Relaxed structures: NbCoP

One point defect at a time was put into NbCoP: P vacancy (9-fold site); Co vacancy; Nb vacancy. The perfect cell has 27 atoms. Its lattice was held, and the atoms relaxed.

NbCoP (P31m), relaxed in r2SCAN:
{"group": "P31m", "cell": {"a": 6.032, "c": 3.631}, "sites": [["Co", "3c", 0, 0.7414, 0.5], ["Nb", "3c", 0, 0.4071, 0], ["P", "1a", 0, 0, 0.0001], ["P", "2b", "1/3", "2/3", 0.4999]]}

NbCoP (started in P31m), relaxed in PBEsol:
{"group": "P-62m", "cell": {"a": 6.0, "c": 3.615}, "sites": [["Co", "3f", 0, 0.2567, 0], ["Nb", "3g", 0, 0.5917, 0.5], ["P", "1b", 0, 0, 0.5], ["P", "2c", "1/3", "2/3", 0]]}

NbCoP (started in P31m), relaxed in r2SCAN+rVV10:
{"group": "P-62m", "cell": {"a": 6.019, "c": 3.623}, "sites": [["Co", "3g", 0, 0.7421, 0.5], ["Nb", "3f", 0, 0.4075, 0], ["P", "1a", 0, 0, 0], ["P", "2d", "1/3", "2/3", 0.5]]}

A neutral P vacancy (9-fold site) in NbCoP (P31m), 27-atom cell, relaxed in r2SCAN:
{"group": "R3m", "cell": {"a": 10.448, "c": 10.894}, "sites": [["Co", "9b", 0.0821, 0.1642, 0.1709], ["Co", "9b", 0.0872, 0.1743, 0.8229], ["Co", "9b", 0.0887, 0.1774, 0.5034], ["Nb", "9b", 0.1946, 0.3892, 0.0055], ["Nb", "9b", 0.196, 0.392, 0.3279], ["Nb", "9b", 0.2186, 0.4371, 0.6678], ["P", "3a", 0, 0, 0.3392], ["P", "3a", 0, 0, 0.6646], ["P", "18c", 0.0023, 0.3305, 0.8336]]}

A neutral P vacancy (9-fold site) in NbCoP (P31m), 27-atom cell, relaxed in PBEsol:
{"group": "R3m", "cell": {"a": 10.392, "c": 10.846}, "sites": [["Co", "9b", 0.0817, 0.1635, 0.1704], ["Co", "9b", 0.0866, 0.1732, 0.8229], ["Co", "9b", 0.0882, 0.1764, 0.504], ["Nb", "9b", 0.1947, 0.3893, 0.0052], ["Nb", "9b", 0.1956, 0.3912, 0.3285], ["Nb", "9b", 0.2182, 0.4365, 0.6672], ["P", "3a", 0, 0, 0.3397], ["P", "3a", 0, 0, 0.6644], ["P", "18c", 0.0023, 0.3382, 0.5002]]}

A neutral P vacancy (9-fold site) in NbCoP (P31m), 27-atom cell, relaxed in r2SCAN+rVV10:
{"group": "R3m", "cell": {"a": 10.426, "c": 10.868}, "sites": [["Co", "9b", 0.0819, 0.1639, 0.1709], ["Co", "9b", 0.087, 0.174, 0.8228], ["Co", "9b", 0.0886, 0.1771, 0.5036], ["Nb", "9b", 0.1946, 0.3893, 0.0055], ["Nb", "9b", 0.1959, 0.3917, 0.328], ["Nb", "9b", 0.2186, 0.4372, 0.6675], ["P", "3a", 0, 0, 0.3394], ["P", "3a", 0, 0, 0.6645], ["P", "18c", 0.0024, 0.3306, 0.8335]]}

A neutral Co vacancy in NbCoP (P31m), 27-atom cell, relaxed in r2SCAN:
26
Lattice="6.0322 0 3.6315 -3.0161 5.224 3.6315 -3.0161 -5.224 3.6315" pbc="T T T"
Nb 2.506 0 3.526
Nb -1.247 -2.115 3.628
P 0.027 0 3.618
Nb -1.247 2.115 3.628
Co -2.281 -3.852 5.446
P 3.02 -1.76 5.42
Co 4.447 0 5.413
P 3.02 1.76 5.42
Co -2.281 3.852 5.446
P -0.021 -3.44 5.46
P -3.021 -1.719 5.461
Co 0.769 -1.312 5.452
Co -1.585 0 5.46
Co 0.769 1.312 5.452
P -3.021 1.719 5.461
P -0.021 3.44 5.46
Nb 1.788 -3.095 7.239
Nb 2.48 0 7.236
Nb 1.788 3.095 7.239
Nb -1.248 -2.115 7.288
P -5.997 0 7.257
P -0.005 0 7.293
Nb -1.248 2.115 7.288
Nb -3.523 0 7.388
Co 0.824 -1.293 9.086
Co 0.824 1.293 9.086

A neutral Co vacancy in NbCoP (P31m), 27-atom cell, relaxed in PBEsol:
26
Lattice="6 0 3.6155 -3 5.1961 3.6155 -3 -5.1961 3.6155" pbc="T T T"
Nb 2.499 0 3.513
Nb -1.242 -2.11 3.614
P 0.026 0 3.602
Nb -1.242 2.11 3.614
Co -2.271 -3.843 5.42
P -0.016 -3.425 5.434
P -3.005 -1.712 5.437
P 3.005 -1.746 5.398
Co 0.761 -1.296 5.427
Co -1.563 0 5.44
Co 4.437 0 5.387
Co 0.761 1.296 5.427
P -3.005 1.712 5.437
P 3.005 1.746 5.398
P -0.016 3.425 5.434
Co -2.271 3.843 5.42
Nb 1.774 -3.07 7.207
P -5.969 0 7.222
Nb 2.468 0 7.209
Nb 1.774 3.07 7.207
Nb -1.241 -2.115 7.255
Nb -3.498 0 7.349
P -0.009 0 7.266
Nb -1.241 2.115 7.255
Co 0.81 -1.281 9.047
Co 0.81 1.281 9.047

A neutral Co vacancy in NbCoP (P31m), 27-atom cell, relaxed in r2SCAN+rVV10:
26
Lattice="6.0194 0 3.6226 -3.0097 5.213 3.6226 -3.0097 -5.213 3.6226" pbc="T T T"
Nb 2.503 0 3.52
Nb -1.245 -2.112 3.621
P 0.028 0 3.609
Nb -1.245 2.112 3.621
Co -2.277 -3.849 5.432
P -0.018 -3.435 5.446
P 3.014 -1.756 5.407
P -3.015 -1.716 5.448
Co 0.766 -1.306 5.439
Co -1.577 0 5.446
Co 4.443 0 5.401
Co 0.766 1.306 5.439
P -3.015 1.716 5.448
P 3.014 1.756 5.407
P -0.018 3.435 5.446
Co -2.277 3.849 5.432
Nb 1.783 -3.086 7.222
P -5.986 0 7.237
Nb 2.474 0 7.219
Nb 1.783 3.086 7.222
Nb -1.246 -2.114 7.269
P -0.01 0 7.279
Nb -1.246 2.114 7.269
Nb -3.513 0 7.367
Co 0.819 -1.288 9.064
Co 0.819 1.288 9.064

A neutral Nb vacancy in NbCoP (P31m), 27-atom cell, relaxed in r2SCAN:
26
Lattice="6.0322 0 3.6315 -3.0161 5.224 3.6315 -3.0161 -5.224 3.6315" pbc="T T T"
Co 0.75 -1.289 1.808
Co -1.52 0 1.836
Co 0.75 1.289 1.808
P -0.018 0 3.649
Nb -1.241 -2.177 3.667
Nb 2.452 0 3.668
Nb -1.241 2.177 3.667
P -0.007 -3.563 5.401
P 3.013 -1.766 5.445
Co -1.551 0 5.381
P 3.013 1.766 5.445
P -0.007 3.563 5.401
P -3.052 -1.671 5.499
Co 0.767 -1.345 5.476
Co 0.767 1.345 5.476
P -3.052 1.671 5.499
Nb -1.267 -2.149 7.221
P -5.793 0 7.242
Nb 2.454 0 7.223
Nb -1.267 2.149 7.221
Nb 1.808 -3.134 7.273
P -0.052 0 7.251
Nb 1.808 3.134 7.273
Co 0.756 -1.313 9.039
Co 0.756 1.313 9.039
Co -1.487 0 9.168

A neutral Nb vacancy in NbCoP (P31m), 27-atom cell, relaxed in PBEsol:
26
Lattice="6 0 3.6155 -3 5.1961 3.6155 -3 -5.1961 3.6155" pbc="T T T"
Co 0.74 -1.279 1.805
Co -1.502 0 1.823
Co 0.74 1.279 1.805
P -0.02 0 3.636
Nb 2.446 0 3.648
Nb -1.24 -2.165 3.652
Nb -1.24 2.165 3.652
P -0.006 -3.549 5.37
P 2.996 -1.753 5.423
Co 0.759 -1.335 5.449
Co -1.532 0 5.372
Co 0.759 1.335 5.449
P 2.996 1.753 5.423
P -0.006 3.549 5.37
P -3.04 -1.66 5.479
P -3.04 1.66 5.479
Nb 1.795 -3.116 7.241
Nb -1.256 -2.146 7.187
P -5.758 0 7.21
P -0.045 0 7.218
Nb 2.448 0 7.195
Nb -1.256 2.146 7.187
Nb 1.795 3.116 7.241
Co 0.745 -1.303 8.999
Co 0.745 1.303 8.999
Co -1.471 0 9.114

A neutral Nb vacancy in NbCoP (P31m), 27-atom cell, relaxed in r2SCAN+rVV10:
26
Lattice="6.0194 0 3.6226 -3.0097 5.213 3.6226 -3.0097 -5.213 3.6226" pbc="T T T"
Co 0.747 -1.284 1.804
Co -1.513 0 1.831
Co 0.747 1.284 1.804
P -0.019 0 3.641
Nb -1.241 -2.173 3.659
Nb 2.449 0 3.661
Nb -1.241 2.173 3.659
P -0.008 -3.559 5.385
P 3.006 -1.763 5.432
Co -1.546 0 5.372
P 3.006 1.763 5.432
P -0.008 3.559 5.385
P -3.048 -1.665 5.488
Co 0.763 -1.342 5.462
Co 0.763 1.342 5.462
P -3.048 1.665 5.488
Nb -1.264 -2.147 7.203
P -5.771 0 7.223
P -0.051 0 7.233
Nb 2.451 0 7.203
Nb -1.264 2.147 7.203
Nb 1.803 -3.129 7.255
Nb 1.803 3.129 7.255
Co 0.754 -1.309 9.017
Co 0.754 1.309 9.017
Co -1.483 0 9.141
